Relaxed structures: RuNiSi4

In RuNiSi4, every Si atom was replaced by Al or Ge. Each began in the structure of RuNiSi4, and the atoms and the lattice relaxed within its symmetry.

RuNiSi4 (R-3m), unstable to distortion according to a learned potential, relaxed in PBE (GPAW):
{"group": "R-3m", "cell": {"a": 3.904, "c": 19.583}, "sites": [["Ni", "3b", 0, 0, 0.5], ["Ru", "3a", 0, 0, 0], ["Si", "6c", 0, 0, 0.126], ["Si", "6c", 0, 0, 0.38]]}

RuNiAl4 (R-3m), relaxed in PBE (GPAW):
{"group": "R-3m", "cell": {"a": 4.069, "c": 20.296}, "sites": [["Al", "6c", 0, 0, 0.1267], ["Al", "6c", 0, 0, 0.3778], ["Ni", "3b", 0, 0, 0.5], ["Ru", "3a", 0, 0, 0]]}

RuNiGe4 (R-3m), relaxed in PBE (GPAW):
{"group": "R-3m", "cell": {"a": 4.112, "c": 20.381}, "sites": [["Ge", "6c", 0, 0, 0.1261], ["Ge", "6c", 0, 0, 0.3782], ["Ni", "3b", 0, 0, 0.5], ["Ru", "3a", 0, 0, 0]]}

RuNiAl4 (R-3m), held on the lattice of RuNiSi4, relaxed in PBE (GPAW):
{"group": "R-3m", "cell": {"a": 3.904, "c": 19.583}, "sites": [["Al", "6c", 0, 0, 0.1275], ["Al", "6c", 0, 0, 0.3794], ["Ni", "3b", 0, 0, 0.5], ["Ru", "3a", 0, 0, 0]]}
